Trigonal Y3Pd2In7 from first principles

Y3Pd2In7 was derived from Y3Ag2Al7 (R-3m) by replacing Ag by Pd, then replacing Al by In.

r2SCAN: meta-GGA DFT (VASP), gave the structure
PBEsol: plane-wave DFT (VASP), relaxed for itself
MACE-MPA-0: machine-learned potential, relaxed for itself

Computing times, on virtual CPUs of a shared Intel Xeon server
Method | k-points | One run
r2SCAN (VASP) | 7×7×7 | 4.2 min on 8 CPUs
PBEsol (VASP) | 7×7×7 | 3.4 min on 4 CPUs
MACE-MPA-0 | n/a | under 1 s on 1 CPU
One run is the wall time to compute the 12-atom cell from scratch, at fixed geometry with those k-points, plus any analysis of its bands, orbitals and charges, which differs between methods.

A machine-learned potential finds that this structure, once disturbed, distorts and gains at least 9 meV per atom. The density of states is a broadened average over interpolated bands, and can be 20% or more from the value at the Fermi level itself.

The crystal is trigonal (R-3m). Its primitive cell in POSCAR format:
Y3Pd2In7
1.0
0 5.1255 2.9592
0 0 -5.9184
-9.1801 -1.7085 2.9592
In Y Pd
7 3 2
Direct
0.5 0 0.5
0.0705 0.6529 0.2353
0.9295 0.3471 0.7647
0.5824 0.1648 0.2353
0.4176 0.8352 0.7647
0.5824 0.6529 0.2353
0.4176 0.3471 0.7647
0 0 0
0.8565 0.7131 0.5696
0.1435 0.2869 0.4304
0.6643 0.3285 0.9928
0.3357 0.6715 0.0072

Property | r2SCAN | PBEsol | MACE-MPA-0
Formation energy (eV/atom) | −0.554 | −0.490 | −0.429
Volume per atom (Å³) | 23.21 | 22.56 | 23.74
Bulk modulus (GPa) | n/a | n/a | 64
Density of states within 0.4 eV of E_F (states/eV per atom) | 0.47 | 0.50 | n/a

It has no band gap in r2SCAN, and the states at the Fermi level are mainly Y d and In p.

At 0 K, MACE-MPA-0 finds it unstable, with imaginary vibration at the zone centre (down to 44i cm⁻¹).